Relaxed structures: PbSnSeTe

In PbSnSeTe, one Te atom in 8 (next to 6 Sn) was replaced by P, S or Br. All runs used one cell of 32 atoms, in which the atoms and the lattice relaxed.

P substituting for Te (next to 6 Sn) in PbSnSeTe (R-3m), 1 in 8, relaxed in r2SCAN (doubtful: the cells may differ in a second way, such as a distortion that only some of them made, so their differences needn't come from the stated change):
32
Lattice="4.3409 7.6575 -0.023 4.4611 -7.7269 0 4.4186 2.5511 -14.3981" pbc="T T T"
Sn 8.907 -2.963 -12.771
Sn 11.309 1.249 -12.753
Sn 6.681 1.173 -12.566
Sn 8.852 4.987 -12.557
Se 10.98 3.843 -10.954
Se 8.745 7.741 -10.961
Se 8.732 0.093 -10.938
Se 6.561 3.858 -10.941
Pb 6.677 -1.31 -9.218
Pb 4.413 2.541 -9.171
Pb 8.814 2.483 -9.243
Pb 6.577 6.371 -9.209
Te 8.798 -2.547 -7.229
Te 6.567 1.316 -7.207
Te 10.972 1.274 -7.23
Te 8.707 5.197 -7.23
Pb 8.813 -0.07 -5.265
Pb 6.663 -3.91 -5.193
Pb 4.415 -0.029 -5.227
Pb 6.555 3.771 -5.218
Se 4.402 -5.106 -3.482
Se 6.599 -1.271 -3.495
Se 2.144 -1.221 -3.475
Se 4.313 2.693 -3.498
Sn 4.476 -2.691 -1.879
Sn 4.403 5.009 -1.87
Sn 2.023 1.039 -1.683
Sn 6.872 1.013 -1.665
Te 6.613 -3.863 -0.019
Te 4.38 -0.001 -0.019
P 8.774 -0.02 -0.03
Te 6.56 3.813 -0.03

P substituting for Te (next to 6 Sn) in PbSnSeTe (R-3m), 1 in 8, relaxed in PBEsol:
32
Lattice="4.3331 7.518 -0.0013 4.3442 -7.5243 0 4.3389 2.5051 -14.2176" pbc="T T T"
Sn 8.688 -2.771 -12.571
Sn 6.422 1.294 -12.488
Sn 11.018 1.331 -12.536
Sn 8.676 5.008 -12.379
Se 8.654 0.038 -10.849
Se 6.486 3.761 -10.801
Se 10.854 3.758 -10.803
Se 8.667 7.545 -10.802
Pb 6.544 -1.235 -9.108
Pb 4.335 2.511 -9.056
Pb 8.677 2.465 -9.118
Pb 6.474 6.284 -9.097
Te 8.669 -2.499 -7.119
Te 6.501 1.266 -7.115
Te 10.836 1.265 -7.117
Te 8.655 5.043 -7.117
Pb 8.674 0 -5.178
Pb 6.543 -3.783 -5.115
Pb 4.337 0.034 -5.137
Pb 6.469 3.738 -5.125
Se 4.335 -5.022 -3.431
Se 2.148 -1.235 -3.431
Se 6.516 -1.238 -3.433
Se 4.312 2.548 -3.384
Sn 4.341 -2.512 -1.855
Sn 2.011 1.147 -1.697
Sn 6.727 1.113 -1.663
Sn 4.34 5.109 -1.745
Te 6.501 -3.758 -0.005
Te 4.337 0.009 -0.011
Te 6.504 3.758 -0.009
P 4.34 7.506 -0.009

S substituting for Te (next to 6 Sn) in PbSnSeTe (R-3m), 1 in 8, relaxed in r2SCAN (doubtful: the cells may differ in a second way, such as a distortion that only some of them made, so their differences needn't come from the stated change):
32
Lattice="4.5733 7.7328 0.059 4.4101 -7.6385 0 4.4226 2.5534 -14.3552" pbc="T T T"
Sn 11.42 1.514 -12.62
Sn 8.949 -2.405 -12.452
Sn 6.791 1.333 -12.452
Sn 9.085 5.258 -12.39
Se 8.733 -0.038 -10.933
Se 6.598 3.822 -10.841
Se 11.094 3.888 -10.832
Se 8.903 7.683 -10.832
Pb 6.668 -1.23 -9.08
Pb 4.502 2.612 -9.097
Pb 8.977 2.676 -9.06
Pb 6.795 6.455 -9.06
Te 8.81 -2.548 -7.154
Te 6.597 1.284 -7.154
Te 11.098 1.328 -7.137
Te 8.854 5.125 -7.128
Pb 8.983 0.107 -5.16
Pb 6.706 -3.787 -5.145
Pb 4.472 0.081 -5.145
Pb 6.77 3.921 -5.092
Se 6.597 -1.271 -3.476
Se 4.327 2.511 -3.431
Se 8.888 2.57 -3.434
Se 6.658 6.432 -3.434
Sn 4.572 -2.44 -1.812
Sn 2.381 1.387 -1.815
Sn 6.983 1.291 -1.665
Sn 4.599 5.421 -1.665
S 8.729 -0.04 -0.055
Te 6.632 -3.777 0.026
Te 4.444 0.012 0.026
Te 6.713 3.888 0.048

S substituting for Te (next to 6 Sn) in PbSnSeTe (R-3m), 1 in 8, relaxed in PBEsol:
32
Lattice="4.3853 7.5613 0.0105 4.3557 -7.5442 0 4.3582 2.5162 -14.2243" pbc="T T T"
Sn 11.108 1.396 -12.521
Sn 8.718 -2.491 -12.386
Sn 6.546 1.27 -12.386
Sn 8.742 5.06 -12.34
Se 8.639 -0.029 -10.89
Se 6.505 3.768 -10.773
Se 10.881 3.789 -10.777
Se 8.711 7.547 -10.777
Pb 6.551 -1.235 -9.061
Pb 4.358 2.529 -9.044
Pb 8.73 2.55 -9.031
Pb 6.562 6.304 -9.031
Te 8.688 -2.523 -7.107
Te 6.504 1.26 -7.107
Te 10.879 1.264 -7.099
Te 8.684 5.026 -7.098
Pb 8.727 0.022 -5.15
Pb 6.572 -3.78 -5.101
Pb 4.357 0.056 -5.101
Pb 6.55 3.794 -5.12
Se 4.323 -5.05 -3.446
Se 2.133 -1.256 -3.446
Se 6.507 -1.26 -3.435
Se 4.293 2.491 -3.342
Sn 4.366 -2.497 -1.831
Sn 2.213 1.29 -1.815
Sn 6.725 1.178 -1.688
Sn 4.372 5.254 -1.688
Te 6.516 -3.758 0.005
S 8.595 -0.055 -0.035
Te 4.348 -0.003 0.005
Te 6.52 3.777 0.006

Br substituting for Te (next to 6 Sn) in PbSnSeTe (R-3m), 1 in 8, relaxed in r2SCAN:
{"group": "R-3m", "cell": {"a": 8.898, "c": 43.373}, "sites": [["Br", "3a", 0, 0, 0], ["Pb", "6c", 0, 0, 0.121], ["Pb", "18h", 0.0035, 0.5017, 0.1215], ["Se", "6c", 0, 0, 0.2544], ["Se", "18h", 0.0008, 0.5004, 0.2522], ["Sn", "6c", 0, 0, 0.3768], ["Sn", "18h", 0.0076, 0.5038, 0.3775], ["Te", "3b", 0, 0, 0.5], ["Te", "9d", 0, 0.5, 0.5], ["Te", "9e", 0, 0.5, 0]]}

Br substituting for Te (next to 6 Sn) in PbSnSeTe (R-3m), 1 in 8, relaxed in PBEsol:
{"group": "R-3m", "cell": {"a": 8.778, "c": 42.814}, "sites": [["Br", "3a", 0, 0, 0], ["Pb", "6c", 0, 0, 0.121], ["Pb", "18h", 0.0027, 0.5013, 0.1213], ["Se", "6c", 0, 0, 0.2539], ["Se", "18h", 0.0001, 0.5001, 0.7476], ["Sn", "6c", 0, 0, 0.3768], ["Sn", "18h", 0.0055, 0.5028, 0.3775], ["Te", "3b", 0, 0, 0.5], ["Te", "9d", 0, 0.5, 0.5], ["Te", "9e", 0, 0.5, 0]]}
